Tetragonal Ni4Co3Pt from first principles

This crystal was built from Fe4Co3Pt (P4/mmm; itself made from CoFe by substitution) by replacing Fe by Ni.

Method
We optimised the atoms and lattice with plane-wave PBEsol in VASP, keeping the symmetry. For comparison we relaxed it with the machine-learned potential PET-OMat-S.

Computing times, on virtual CPUs of a shared server
Method | k-points | One run
PBEsol (VASP) | 12×12×3 | 3.9 min on 2 CPUs
PET-OMat-S | n/a | under 1 s on 1 CPU
One run is the wall time to compute the 8-atom cell from scratch, at fixed geometry with those k-points, plus any analysis of its bands, orbitals and charges, which differs between methods.

The cell's proportions changed by 24% as it relaxed. The density of states is a broadened average over interpolated bands, and can be 20% or more from the value at the Fermi level itself. Bulk Ni4Co3Pt was computed with parallel spins. At its relaxed geometry under PBEsol, one antiparallel start ends within 15 meV per magnetic atom, so the true order is left open.

Properties
Property | PBEsol | PET-OMat-S
Formation energy (eV/atom) | 0.020 | 0.009
Spin moment per atom (μB) | 0.99 | n/a
Volume per atom (Å³) | 11.12 | 11.55
Bulk modulus (GPa) | n/a | 204
Density of states at E_F (states/eV per atom) | 1.21 | n/a

It has no band gap in PBEsol, and the states at the Fermi level are mainly Co d and Ni d.

Stability
At 0 K, PET-OMat-S finds no imaginary vibration at the zone centre.

Structure
The crystal is tetragonal (P4/mmm). Its primitive cell in extended XYZ format, in Å:
8
Lattice="2.5205 0 0 0 2.5205 0 0 0 13.9974" pbc="T T T"
Ni 0 0 12.051
Ni 0 0 8.688
Ni 0 0 5.31
Ni 0 0 1.946
Co 1.26 1.26 10.395
Co 1.26 1.26 6.999
Co 1.26 1.26 3.603
Pt 1.26 1.26 0